Relaxed structures: GaBBi2

Biaxial strain was applied to GaBBi2 in the (0001) plane. Positive strain is tensile. Indices refer to the conventional cell of the ordered crystal (P3m1). The atoms and the rest of the lattice relaxed, so that the only stress is the imposed one.

GaBBi2 (P3m1), -0.8% biaxial strain in the (0001) plane, relaxed in PBE (VASP):
{"group": "P3m1", "cell": {"a": 4.154, "c": 7.135}, "sites": [["B", "1a", 0, 0, 0.0026], ["Bi", "1a", 0, 0, 0.3401], ["Bi", "1b", "1/3", "2/3", 0.8985], ["Ga", "1b", "1/3", "2/3", 0.5087]]}

GaBBi2 (P3m1), +0.8% biaxial strain in the (0001) plane, relaxed in PBE (VASP):
{"group": "P3m1", "cell": {"a": 4.221, "c": 7.072}, "sites": [["B", "1a", 0, 0, 0.0018], ["Bi", "1a", 0, 0, 0.3428], ["Bi", "1b", "1/3", "2/3", 0.8992], ["Ga", "1b", "1/3", "2/3", 0.506]]}

GaBBi2 (P3m1), +1.6% biaxial strain in the (0001) plane, relaxed in PBE (VASP):
{"group": "P3m1", "cell": {"a": 4.255, "c": 7.046}, "sites": [["B", "1a", 0, 0, 0.0015], ["Bi", "1a", 0, 0, 0.3439], ["Bi", "1b", "1/3", "2/3", 0.8996], ["Ga", "1b", "1/3", "2/3", 0.5048]]}

GaBBi2 (P3m1), +1.6% biaxial strain in the (0001) plane, other dimensions held, relaxed in PBE (VASP):
{"group": "P3m1", "cell": {"a": 4.255, "c": 7.102}, "sites": [["B", "1a", 0, 0, 0.0021], ["Bi", "1a", 0, 0, 0.3432], ["Bi", "1b", "1/3", "2/3", 0.8994], ["Ga", "1b", "1/3", "2/3", 0.5051]]}
